Crystal record: YMn6SnGe5 (P-6m2)

YMn6SnGe5 was built from YMn6Sn6 (P6/mmm) by replacing 83.3% of the Sn by Ge in an ordered pattern.

VASP relaxed the cell in PBE, with PBE PAW potentials (Mn_pv, Ge_d, Y_sv, Sn_d), a 500 eV cutoff, Gaussian smearing of 0.1 eV. A copy was also relaxed with the machine-learned potential MACE-MPA-0.

Computing times, on virtual CPUs of a shared server
Method | k-points | One run
PBE (VASP) | 7×7×4 | 2.2 min on 12 CPUs
MACE-MPA-0 | n/a | under 1 s on 1 CPU
One run is the wall time to compute the 13-atom cell from scratch, at fixed geometry with those k-points, plus any analysis of its bands, orbitals and charges, which differs between methods.

The formation energy's elemental references include antiferromagnetic fcc Mn. Bulk YMn6SnGe5 was computed with parallel spins. At its relaxed geometry under PBE, one antiparallel start ends about 140 meV per magnetic atom higher, and no other order was tried.

The crystal is hexagonal (P-6m2). Its primitive cell in fractional coordinates:
a, b, c = 5.206, 5.206, 8.349 Å; α, β, γ = 90°, 90°, 120°
Mn 0.4972 0.9944 0.7569
Mn 0.0056 0.5028 0.2431
Mn 0.4972 0.9944 0.2431
Mn 0.4972 0.5028 0.2431
Mn 0.4972 0.5028 0.7569
Mn 0.0056 0.5028 0.7569
Y 0 0 0
Ge 0.3333 0.6667 0.5
Ge 0.3333 0.6667 0
Ge 0.6667 0.3333 0
Ge 0 0 0.3403
Ge 0 0 0.6597
Sn 0.6667 0.3333 0.5

Formation energy (eV/atom): PBE gives −0.286, MACE-MPA-0 gives −0.310
Spin moment per atom (μB): PBE gives 0.91
Volume per atom (Å³): PBE gives 15.07, MACE-MPA-0 gives 15.25
Bulk modulus (GPa): MACE-MPA-0 gives 103

It has no band gap in PBE, and the states at the Fermi level are mainly Mn d.

At 0 K, MACE-MPA-0 finds no imaginary vibration in a supercell of 52 atoms. Its PBE energy of mixing from YMn6Sn6 and YMn6Ge6 in the P6/mmm structure is +15 meV/atom.